Computed properties of Li2Ag4O3 (P-3m1)

The starting structure is that of Ag2O (P-3m1), with 1/3 of the Ag replaced by Li in one ordered arrangement.

Structure relaxed by PBEsol in the program VASP. Relaxed separately: the machine-learned potential SevenNet-0.

Computing times, on virtual CPUs of a shared server
Method | k-points | One run
PBEsol (VASP) | 12×12×3 | 3.7 min on 2 CPUs
rSCAN (VASP) | 12×12×3 | 14 min on 2 CPUs
SevenNet-0 | n/a | under 1 s on 1 CPU
One run is the wall time to compute the 9-atom cell from scratch, at fixed geometry with those k-points, plus any analysis of its bands, orbitals and charges, which differs between methods.

A machine-learned potential finds that this structure, once disturbed, distorts and gains at least 99 meV per atom. The density of states is a broadened average over interpolated bands, and can be 20% or more from the value at the Fermi level itself. The k-mesh alone can make changes of about 3% in the density of states, so its trend here is hardly resolved.

{"space_group": "P-3m1 (No. 164)", "abc_angstrom": [3.071, 3.071, 13.774], "angles": [90, 90, 120], "sites": [["Li", "2d", 0.6667, 0.3333, 0.0515], ["O", "2c", 0, 0, 0.3213], ["O", "1a", 0, 0, 0], ["Ag", "2d", 0.3333, 0.6667, 0.2138], ["Ag", "2d", 0.6667, 0.3333, 0.4243]]}

At 0 K, SevenNet-0 finds it unstable, with imaginary vibration in a supercell of 36 atoms (down to 75i cm⁻¹).

Method | Formation energy (eV/atom) | Volume per atom (Å³) | Bulk modulus (GPa) | Density of states at E_F (states/eV per atom)
PBEsol | −0.486 | 12.50 | n/a | 0.46
SevenNet-0 | −0.459 | 14.11 | 32 | n/a

It has no band gap in PBEsol, and the states at the Fermi level are mainly O p and Ag d.